Relaxed structures: SrGaGeH

Biaxial strain was applied to SrGaGeH in the (10-10) plane. Positive strain is tensile. The atoms and the rest of the lattice relaxed, so that the only stress is the imposed one.

SrGaGeH (P3m1), relaxed in PBEsol (CP2K):
{"group": "P3m1", "cell": {"a": 4.236, "c": 4.934}, "sites": [["Ga", "1a", 0, 0, 0.5619], ["Ge", "1c", "2/3", "1/3", 0.4392], ["H", "1a", 0, 0, 0.9188], ["Sr", "1b", "1/3", "2/3", 0.9989]]}

SrGaGeH (P3m1), -2% biaxial strain in the (10-10) plane, relaxed in PBE (GPAW):
{"group": "Cm", "cell": {"a": 7.453, "b": 4.177, "c": 4.928, "beta": 90.6}, "sites": [["Ga", "2a", 0, 0, 0.5582], ["Ge", "2a", 0.1677, 0.5, 0.4378], ["H", "2a", 0.0007, 0, 0.9222], ["Sr", "2a", 0.3315, 0, 0.0005]]}

SrGaGeH (P3m1), -2% biaxial strain in the (10-10) plane, relaxed in r2SCAN (GPAW):
{"group": "Cm", "cell": {"a": 7.37, "b": 4.133, "c": 4.903, "beta": 90.61}, "sites": [["Ga", "2a", 0.0001, 0, 0.558], ["Ge", "2a", 0.1677, 0.5, 0.4421], ["H", "2a", 0.0007, 0, 0.9161], ["Sr", "2a", 0.3315, 0, 0.0026]]}

SrGaGeH (P3m1), -2% biaxial strain in the (10-10) plane, relaxed in PBEsol (CP2K):
{"group": "Cm", "cell": {"a": 7.402, "b": 4.151, "c": 4.835, "beta": 90.62}, "sites": [["Ga", "2a", 0.4999, 0.5, 0.5606], ["Ge", "2a", 0.1675, 0.5, 0.4375], ["H", "2a", 0.0009, 0, 0.9229], ["Sr", "2a", 0.3317, 0, 0.9978]]}

SrGaGeH (P3m1), -1% biaxial strain in the (10-10) plane, relaxed in PBE (GPAW):
{"group": "Cm", "cell": {"a": 7.417, "b": 4.22, "c": 4.978, "beta": 90.3}, "sites": [["Ga", "2a", 0, 0, 0.5588], ["Ge", "2a", 0.1672, 0.5, 0.4386], ["H", "2a", 0.0004, 0, 0.9201], ["Sr", "2a", 0.3324, 0, 0.0013]]}

SrGaGeH (P3m1), -1% biaxial strain in the (10-10) plane, relaxed in r2SCAN (GPAW):
{"group": "Cm", "cell": {"a": 7.336, "b": 4.175, "c": 4.953, "beta": 90.3}, "sites": [["Ga", "2a", 0.0001, 0, 0.5586], ["Ge", "2a", 0.1672, 0.5, 0.4427], ["H", "2a", 0.0003, 0, 0.9141], ["Sr", "2a", 0.3324, 0, 0.0034]]}

SrGaGeH (P3m1), -1% biaxial strain in the (10-10) plane, relaxed in PBEsol (CP2K):
{"group": "Cm", "cell": {"a": 7.369, "b": 4.193, "c": 4.884, "beta": 90.31}, "sites": [["Ga", "2a", 0.4999, 0.5, 0.5613], ["Ge", "2a", 0.1671, 0.5, 0.4383], ["H", "2a", 0.0005, 0, 0.9208], ["Sr", "2a", 0.3325, 0, 0.9984]]}

SrGaGeH (P3m1), +1% biaxial strain in the (10-10) plane, relaxed in PBE (GPAW):
{"group": "Cm", "cell": {"a": 7.35, "b": 4.305, "c": 5.078, "beta": 90.3}, "sites": [["Ga", "2a", 0.4999, 0.5, 0.4399], ["Ge", "2a", 0.1661, 0.5, 0.5599], ["H", "2a", 0.4997, 0.5, 0.0839], ["Sr", "2a", 0.3343, 0, 0.9975]]}

SrGaGeH (P3m1), +1% biaxial strain in the (10-10) plane, relaxed in r2SCAN (GPAW):
{"group": "Cm", "cell": {"a": 7.272, "b": 4.259, "c": 5.053, "beta": 90.3}, "sites": [["Ga", "2a", 0.0001, 0, 0.5598], ["Ge", "2a", 0.3339, 0, 0.444], ["H", "2a", 0.0003, 0, 0.9103], ["Sr", "2a", 0.1657, 0.5, 0.0048]]}

SrGaGeH (P3m1), +1% biaxial strain in the (10-10) plane, relaxed in PBEsol (CP2K):
{"group": "Cm", "cell": {"a": 7.304, "b": 4.278, "c": 4.983, "beta": 90.3}, "sites": [["Ga", "2a", 0, 0, 0.4375], ["Ge", "2a", 0.1662, 0.5, 0.5599], ["H", "2a", 0.4996, 0.5, 0.0832], ["Sr", "2a", 0.3342, 0, 0.0005]]}

SrGaGeH (P3m1), +2% biaxial strain in the (10-10) plane, relaxed in PBE (GPAW) (doubtful):
{"group": "Cm", "cell": {"a": 7.316, "b": 4.348, "c": 5.129, "beta": 90.59}, "sites": [["Ga", "2a", 0.0001, 0, 0.5605], ["Ge", "2a", 0.3345, 0, 0.4409], ["H", "2a", 0.0006, 0, 0.9144], ["Sr", "2a", 0.1647, 0.5, 0.003]]}

SrGaGeH (P3m1), +2% biaxial strain in the (10-10) plane, relaxed in r2SCAN (GPAW):
{"group": "Cm", "cell": {"a": 7.242, "b": 4.301, "c": 5.103, "beta": 90.59}, "sites": [["Ga", "2a", 0.0002, 0, 0.5604], ["Ge", "2a", 0.3345, 0, 0.4445], ["H", "2a", 0.0005, 0, 0.9085], ["Sr", "2a", 0.1648, 0.5, 0.0054]]}

SrGaGeH (P3m1), +2% biaxial strain in the (10-10) plane, relaxed in PBEsol (CP2K):
{"group": "Cm", "cell": {"a": 7.273, "b": 4.32, "c": 5.032, "beta": 90.6}, "sites": [["Ga", "2a", 0.4999, 0.5, 0.5631], ["Ge", "2a", 0.3342, 0, 0.441], ["H", "2a", 0.0009, 0, 0.9148], ["Sr", "2a", 0.165, 0.5, 0.9999]]}

SrGaGeH (P3m1), +2% biaxial strain in the (10-10) plane, other dimensions held, relaxed in PBE (GPAW):
{"group": "Cm", "cell": {"a": 7.383, "b": 4.348, "c": 5.129, "beta": 90.0}, "sites": [["Ga", "2a", 0.0002, 0, 0.5606], ["Ge", "2a", 0.3345, 0, 0.4409], ["H", "2a", 0, 0, 0.9143], ["Sr", "2a", 0.1652, 0.5, 0.003]]}

SrGaGeH (P3m1), +2% biaxial strain in the (10-10) plane, other dimensions held, relaxed in r2SCAN (GPAW):
{"group": "Cm", "cell": {"a": 7.304, "b": 4.301, "c": 5.103, "beta": 90.0}, "sites": [["Ga", "2a", 0.0003, 0, 0.5604], ["Ge", "2a", 0.3345, 0, 0.4446], ["H", "2a", 0.5, 0.5, 0.9085], ["Sr", "2a", 0.1653, 0.5, 0.0054]]}

SrGaGeH (P3m1), +2% biaxial strain in the (10-10) plane, other dimensions held, relaxed in PBEsol (CP2K):
{"group": "Cm", "cell": {"a": 7.336, "b": 4.32, "c": 5.032, "beta": 90.0}, "sites": [["Ga", "2a", 0.0001, 0, 0.5631], ["Ge", "2a", 0.3343, 0, 0.4409], ["H", "2a", 0.0002, 0, 0.9149], ["Sr", "2a", 0.1654, 0.5, 0.9998]]}
